Relaxed structures: CaCu2Si

Films of CaCu2Si with (10-10) faces were cut to different thicknesses. Each has the bulk's composition, and bare surfaces. Indices refer to the conventional cell of the ordered crystal (R-3m). The in-plane lattice was held at the bulk's, and all atoms relaxed.

The (10-10) surface of CaCu2Si (R-3m), 3.5 Å film, relaxed in r2SCAN (VASP):
12
Lattice="14.8323 0 0 0 4.088 0 0 0 15.3532" pbc="T T F"
Cu 7.842 2.044 5.722
Cu 2.038 2.044 6.555
Ca 4.861 2.044 6.763
Cu 7.121 0 6.954
Si 12.226 2.044 7.467
Si 2.472 0 7.677
Ca 9.888 0 7.677
Si 7.55 2.044 7.887
Cu 12.656 0 8.4
Ca 0.083 2.044 8.591
Cu 2.906 2.044 8.798
Cu 11.934 2.044 9.632

The (10-10) surface of CaCu2Si (R-3m), 3.5 Å film, relaxed in PBEsol (GPAW):
12
Lattice="14.715 0 0 0 4.076 0 0 0 15.3532" pbc="T T F"
Cu 7.82 2.038 5.944
Cu 2.038 2.038 6.536
Ca 4.847 2.038 6.825
Cu 7.031 0 7.166
Si 12.143 2.038 7.237
Si 2.452 0 7.677
Ca 9.81 0 7.677
Si 7.477 2.038 8.117
Cu 12.589 0 8.187
Ca 0.058 2.038 8.528
Cu 2.867 2.038 8.818
Cu 11.8 2.038 9.409

The (10-10) surface of CaCu2Si (R-3m), 4.7 Å film, relaxed in r2SCAN (VASP):
16
Lattice="14.8323 0 0 0 4.088 0 0 0 16.5299" pbc="T T F"
Ca 10.362 0 6.542
Cu 7.834 2.044 6.497
Ca 4.919 2.044 6.816
Cu 0.367 2.044 7.332
Si 12.651 2.044 7.321
Cu 13.856 0 7.591
Si 1.449 0 7.845
Cu 7.359 0 7.771
Si 8.439 2.044 8.684
Cu 2.529 2.044 8.759
Cu 10.865 2.044 8.939
Cu 9.522 0 9.198
Si 12.07 0 9.208
Ca 4.969 0 9.714
Cu 2.054 0 10.033
Ca 14.359 2.044 9.988

The (10-10) surface of CaCu2Si (R-3m), 4.7 Å film, relaxed in PBEsol (GPAW):
16
Lattice="14.715 0 0 0 4.076 0 0 0 16.5299" pbc="T T F"
Cu 7.843 2.038 6.467
Ca 10.291 0 6.552
Ca 4.978 2.038 6.844
Cu 0.376 2.038 7.331
Si 12.553 2.038 7.311
Cu 13.753 0 7.59
Si 1.47 0 7.841
Cu 7.284 0 7.763
Si 8.34 2.038 8.689
Cu 2.526 2.038 8.767
Cu 10.772 2.038 8.94
Cu 9.434 0 9.199
Si 11.972 0 9.219
Ca 4.832 0 9.686
Ca 14.234 2.038 9.978
Cu 1.967 0 10.063

The (10-10) surface of CaCu2Si (R-3m), 5.9 Å film, relaxed in r2SCAN (VASP):
20
Lattice="14.8323 0 0 0 4.088 0 0 0 17.7065" pbc="T T F"
Cu 2.017 2.044 6.434
Cu 7.846 2.044 6.601
Ca 4.992 2.044 6.675
Si 12.232 2.044 6.805
Si 2.668 0 7.439
Cu 7.048 0 7.639
Ca 9.944 0 7.584
Cu 12.726 0 7.851
Cu 2.871 2.044 8.645
Ca 0 2.044 8.853
Si 7.416 2.044 8.853
Cu 11.962 2.044 9.062
Cu 2.106 0 9.856
Ca 4.889 0 10.123
Cu 7.784 0 10.068
Si 12.164 0 10.267
Si 2.601 2.044 10.902
Ca 9.84 2.044 11.031
Cu 6.987 2.044 11.105
Cu 12.816 2.044 11.272

The (10-10) surface of CaCu2Si (R-3m), 5.9 Å film, relaxed in PBEsol (GPAW):
20
Lattice="14.715 0 0 0 4.076 0 0 0 17.7065" pbc="T T F"
Cu 1.987 2.038 6.469
Cu 7.811 2.038 6.6
Ca 4.944 2.038 6.696
Si 12.12 2.038 6.751
Si 2.641 0 7.484
Cu 6.959 0 7.639
Ca 9.858 0 7.629
Cu 12.645 0 7.798
Cu 2.864 2.038 8.692
Ca 0 2.038 8.853
Si 7.357 2.038 8.853
Cu 11.851 2.038 9.015
Cu 2.07 0 9.908
Ca 4.857 0 10.078
Cu 7.756 0 10.068
Si 12.074 0 10.223
Si 2.595 2.038 10.956
Ca 9.771 2.038 11.01
Cu 6.904 2.038 11.107
Cu 12.728 2.038 11.237

The (10-10) surface of CaCu2Si (R-3m), 7.1 Å film, relaxed in r2SCAN (VASP):
24
Lattice="14.8323 0 0 0 4.088 0 0 0 18.8831" pbc="T T F"
Cu 7.669 2.044 6.296
Ca 4.845 2.044 6.606
Cu 2.013 2.044 6.685
Si 12.168 2.044 6.894
Cu 6.996 0 7.345
Ca 9.878 0 7.376
Si 2.607 0 7.589
Cu 12.652 0 7.87
Si 7.339 2.044 8.627
Ca 14.79 2.044 8.852
Cu 2.885 2.044 8.954
Cu 11.93 2.044 9.188
Cu 7.846 0 9.696
Cu 2.059 0 9.929
Ca 4.987 0 10.031
Si 12.438 0 10.256
Cu 7.124 2.044 11.013
Si 2.337 2.044 11.294
Ca 9.899 2.044 11.507
Cu 12.78 2.044 11.538
Si 7.609 0 11.99
Cu 2.931 0 12.198
Ca 0.099 0 12.277
Cu 12.107 0 12.587

The (10-10) surface of CaCu2Si (R-3m), 7.1 Å film, relaxed in PBEsol (GPAW):
24
Lattice="14.715 0 0 0 4.076 0 0 0 18.8831" pbc="T T F"
Cu 7.683 2.038 6.382
Cu 2.011 2.038 6.682
Ca 4.846 2.038 6.657
Si 12.066 2.038 6.807
Cu 6.946 0 7.42
Ca 9.815 0 7.473
Si 2.622 0 7.594
Cu 12.602 0 7.776
Si 7.275 2.038 8.713
Ca 14.681 2.038 8.854
Cu 2.89 2.038 8.962
Cu 11.821 2.038 9.104
Cu 7.799 0 9.779
Cu 2.015 0 9.921
Ca 4.939 0 10.029
Si 12.345 0 10.17
Cu 7.018 2.038 11.108
Si 2.283 2.038 11.289
Ca 9.805 2.038 11.411
Cu 12.674 2.038 11.463
Si 7.553 0 12.076
Ca 0.059 0 12.226
Cu 2.894 0 12.201
Cu 11.937 0 12.501
